Relaxed structures: Mn5Co

Films of Mn5Co with (100) faces were cut to different thicknesses. Each has the bulk's composition, and bare surfaces. The in-plane lattice was held at the bulk's, and all atoms relaxed.

The (100) surface of Mn5Co (Cmmm), 3.5 Å film, spin-polarized, relaxed in PBEsol:
12
Lattice="3.4366 0 0 0 10.5944 0 0 0 14.7438" pbc="T T F"
Mn 0 5.297 5.488
Mn 1.718 3.112 6.064
Mn 1.718 7.482 6.064
Mn 0 1.421 6.957
Mn 0 9.174 6.957
Co 1.718 5.297 7.065
Co 1.718 0 7.679
Mn 0 3.876 7.786
Mn 0 6.718 7.786
Mn 1.718 2.185 8.68
Mn 1.718 8.409 8.68
Mn 0 0 9.256

The (100) surface of Mn5Co (Cmmm), 5.2 Å film, spin-polarized, relaxed in PBEsol (doubtful):
18
Lattice="3.4366 0 0 0 10.5944 0 0 0 16.4877" pbc="T T F"
Mn 0 1.61 6.426
Mn 0 5.297 6.425
Mn 0 8.984 6.426
Co 1.718 0 6.604
Mn 1.718 3.585 6.57
Mn 1.718 7.009 6.57
Mn 0 0 8.244
Mn 1.718 1.723 8.244
Mn 0 3.487 8.244
Co 1.718 5.297 8.244
Mn 0 7.107 8.244
Mn 1.718 8.872 8.244
Co 1.718 0 9.884
Mn 1.718 3.585 9.918
Mn 1.718 7.009 9.918
Mn 0 1.61 10.062
Mn 0 5.297 10.063
Mn 0 8.984 10.062

The (100) surface of Mn5Co (Cmmm), 7.0 Å film, spin-polarized, relaxed in PBEsol (doubtful):
24
Lattice="3.4366 0 0 0 10.5944 0 0 0 18.2315" pbc="T T F"
Mn 0 5.297 6.349
Mn 0 1.491 6.47
Mn 1.718 3.37 6.535
Mn 1.718 7.225 6.535
Mn 0 9.103 6.47
Co 1.718 0 6.696
Co 1.718 5.297 8.06
Mn 0 3.485 8.158
Mn 0 7.109 8.158
Mn 1.718 1.653 8.381
Mn 1.718 8.942 8.381
Mn 0 0 8.476
Mn 0 5.297 9.756
Mn 1.718 3.644 9.851
Mn 1.718 6.95 9.851
Mn 0 1.812 10.074
Mn 0 8.782 10.074
Co 1.718 0 10.172
Co 1.718 5.297 11.535
Mn 1.718 1.927 11.696
Mn 1.718 8.667 11.696
Mn 0 3.806 11.762
Mn 0 6.788 11.762
Mn 0 0 11.882
